Computed properties of Ru3Ag2Ni7 (P3m1)

This crystal was derived from Ru3Rh2Co7 (P3m1; itself made from Co by substitution) by replacing Rh by Al, then replacing Al by Ag, then replacing Co by Ni.

VASP relaxed the cell in PBEsol, with PBE PAW potentials (Ni, Ru_pv, Ag), a 500 eV cutoff, Gaussian smearing of 0.1 eV. That geometry also served for r2SCAN (Quantum ESPRESSO). A copy was also relaxed with the machine-learned potential SevenNet-0.

Computing times, on virtual CPUs of a shared Intel Xeon server
Method | k-points | One run
PBEsol (VASP) | 14×14×1 | not given
r2SCAN (Quantum ESPRESSO) | 14×14×1 | 14 min on 16 CPUs
SevenNet-0 | n/a | under 1 s on 1 CPU
One run is the wall time to compute the 12-atom cell from scratch, at fixed geometry with those k-points, plus any analysis of its bands, orbitals and charges, which differs between methods.

The density of states is a broadened average over interpolated bands, and can be 20% or more from the value at the Fermi level itself. The spins were started parallel, and another order may lie lower.

Property | Method and value
Formation energy (eV/atom) | PBEsol gives 0.177, SevenNet-0 gives 0.170
Spin moment per atom (μB) | PBEsol gives 0.19, r2SCAN gives 0.28
Volume per atom (Å³) | PBEsol gives 12.35, SevenNet-0 gives 12.79
Bulk modulus (GPa) | SevenNet-0 gives 197
Density of states within 0.4 eV of E_F (states/eV per atom) | PBEsol gives 1.37, r2SCAN gives 1.18

It has no band gap in PBEsol, and the states at the Fermi level are mainly Ni d.

At 0 K, SevenNet-0 finds no imaginary vibration at the zone centre. In PBEsol it is unstable against its elements.

Trigonal, P3m1 (No. 156), with a = 2.630 Å, c = 24.738 Å
Ni 1c (2/3, 1/3, 0.1290), 1c (2/3, 1/3, 0.2893), 1c (2/3, 1/3, 0.4704), 1b (1/3, 2/3, 0.5459), 1c (2/3, 1/3, 0.6234), 1b (1/3, 2/3, 0.8714), 1c (2/3, 1/3, 0.9482)
Ru 1b (1/3, 2/3, 0.2091), 1b (1/3, 2/3, 0.7055), 1c (2/3, 1/3, 0.7894)
Ag 1b (1/3, 2/3, 0.0383), 1b (1/3, 2/3, 0.3799)